Relaxed structures: TiPS3

Biaxial strain was applied to TiPS3 in the (0001) plane. Positive strain is tensile. Indices refer to the conventional cell of the ordered crystal (R-3). The atoms and the rest of the lattice relaxed, so that the only stress is the imposed one.

TiPS3 (R-3), -2% biaxial strain in the (0001) plane, spin-polarized, relaxed in PBE+D3(BJ) (VASP):
{"group": "R-3", "cell": {"a": 5.745, "c": 18.559}, "sites": [["P", "6c", 0, 0, 0.4405], ["S", "18f", 0.0003, 0.6552, 0.5866], ["Ti", "6c", 0, 0, 0.1667]]}

TiPS3 (R-3), -1% biaxial strain in the (0001) plane, spin-polarized, relaxed in PBE+D3(BJ) (VASP):
{"group": "R-3", "cell": {"a": 5.803, "c": 18.399}, "sites": [["P", "6c", 0, 0, 0.44], ["S", "18f", 0.0004, 0.6567, 0.5863], ["Ti", "6c", 0, 0, 0.1667]]}

TiPS3 (R-3), +1% biaxial strain in the (0001) plane, spin-polarized, relaxed in PBE+D3(BJ) (VASP):
{"group": "R-3", "cell": {"a": 5.921, "c": 18.08}, "sites": [["P", "6c", 0, 0, 0.439], ["S", "18f", 0.0005, 0.3411, 0.5858], ["Ti", "6c", 0, 0, 0.1667]]}

TiPS3 (R-3), +2% biaxial strain in the (0001) plane, spin-polarized, relaxed in PBE+D3(BJ) (VASP):
{"group": "R-3", "cell": {"a": 5.979, "c": 17.918}, "sites": [["P", "6c", 0, 0, 0.4385], ["S", "18f", 0.0006, 0.34, 0.5855], ["Ti", "6c", 0, 0, 0.1667]]}

TiPS3 (R-3), +2% biaxial strain in the (0001) plane, other dimensions held, spin-polarized, relaxed in PBE+D3(BJ) (VASP):
{"group": "R-3", "cell": {"a": 5.979, "c": 18.24}, "sites": [["P", "6c", 0, 0, 0.4395], ["S", "18f", 0.0004, 0.3396, 0.5844], ["Ti", "6c", 0, 0, 0.1667]]}
